Relaxed structures: ZrTa3C4

In ZrTa3C4, one C atom in 16 (next to 4 Ta and 2 Zr) was replaced by B or Si. All runs used one cell of 32 atoms, in which the atoms and the lattice relaxed.

B substituting for C (next to 4 Ta and 2 Zr) in ZrTa3C4 (Pm-3m), 1 in 16, relaxed in PBEsol:
{"group": "I4/mmm", "cell": {"a": 8.991, "c": 9.0}, "sites": [["B", "2b", 0, 0, 0.5], ["C", "2a", 0, 0, 0], ["C", "4c", 0, 0.5, 0], ["C", "8h", 0.2494, 0.2494, 0], ["C", "16n", 0, 0.2504, 0.2494], ["Ta", "8f", 0.25, 0.25, 0.25], ["Ta", "8i", 0, 0.251, 0], ["Ta", "8j", 0, 0.2509, 0.5], ["Zr", "4d", 0, 0.5, 0.25], ["Zr", "4e", 0, 0, 0.247]]}

Si substituting for C (next to 4 Ta and 2 Zr) in ZrTa3C4 (Pm-3m), 1 in 16, relaxed in PBEsol:
{"group": "I4/mmm", "cell": {"a": 9.077, "c": 9.054}, "sites": [["C", "2a", 0, 0, 0], ["C", "4c", 0, 0.5, 0], ["C", "8h", 0.2492, 0.2492, 0], ["C", "16n", 0, 0.2504, 0.2497], ["Si", "2b", 0, 0, 0.5], ["Ta", "8f", 0.25, 0.25, 0.25], ["Ta", "8i", 0, 0.2536, 0], ["Ta", "8j", 0, 0.2668, 0.5], ["Zr", "4d", 0, 0.5, 0.25], ["Zr", "4e", 0, 0, 0.2354]]}
